Relaxed structures: ZrS2

Superlattices of ZrS2 and HfS2 were built with (0001) interfaces. Each has n planes of Zr and then n of Hf, and n was varied. Each stands free: its atoms and lattice relaxed, so the two kinds of layer share one in-plane lattice. The two pure crystals are given unstrained, in the same structure.

HfZrS4 (P-3m1), 1 + 1 superlattice, relaxed in PBE+D3(BJ) (VASP):
{"group": "P-3m1", "cell": {"a": 3.616, "c": 11.471}, "sites": [["Hf", "1a", 0, 0, 0], ["S", "2d", "1/3", "2/3", 0.1261], ["S", "2d", "1/3", "2/3", 0.6281], ["Zr", "1b", 0, 0, 0.5]]}

HfZrS4 (P-3m1), 2 + 2 superlattice, relaxed in PBE+D3(BJ) (VASP):
{"group": "P-3m1", "cell": {"a": 3.616, "c": 22.942}, "sites": [["Hf", "2c", 0, 0, 0.1252], ["S", "2d", "1/3", "2/3", 0.1882], ["S", "2d", "1/3", "2/3", 0.4393], ["S", "2d", "1/3", "2/3", 0.6889], ["S", "2d", "1/3", "2/3", 0.9378], ["Zr", "2c", 0, 0, 0.3752]]}

HfZrS4 (P-3m1), 3 + 3 superlattice, relaxed in PBE+D3(BJ) (VASP):
{"group": "P-3m1", "cell": {"a": 3.617, "c": 34.401}, "sites": [["Hf", "1a", 0, 0, 0], ["Hf", "2c", 0, 0, 0.1669], ["S", "2d", "1/3", "2/3", 0.042], ["S", "2d", "1/3", "2/3", 0.2089], ["S", "2d", "1/3", "2/3", 0.3762], ["S", "2d", "1/3", "2/3", 0.5427], ["S", "2d", "1/3", "2/3", 0.7091], ["S", "2d", "1/3", "2/3", 0.8751], ["Zr", "1b", 0, 0, 0.5], ["Zr", "2c", 0, 0, 0.3335]]}

HfZrS4 (P-3m1), 4 + 4 superlattice, relaxed in PBE+D3(BJ) (VASP):
{"group": "P-3m1", "cell": {"a": 3.617, "c": 45.871}, "sites": [["Hf", "2c", 0, 0, 0.0625], ["Hf", "2c", 0, 0, 0.1877], ["S", "2d", "1/3", "2/3", 0.094], ["S", "2d", "1/3", "2/3", 0.2192], ["S", "2d", "1/3", "2/3", 0.3447], ["S", "2d", "1/3", "2/3", 0.4696], ["S", "2d", "1/3", "2/3", 0.5945], ["S", "2d", "1/3", "2/3", 0.7193], ["S", "2d", "1/3", "2/3", 0.8438], ["S", "2d", "1/3", "2/3", 0.969], ["Zr", "2c", 0, 0, 0.3127], ["Zr", "2c", 0, 0, 0.4375]]}
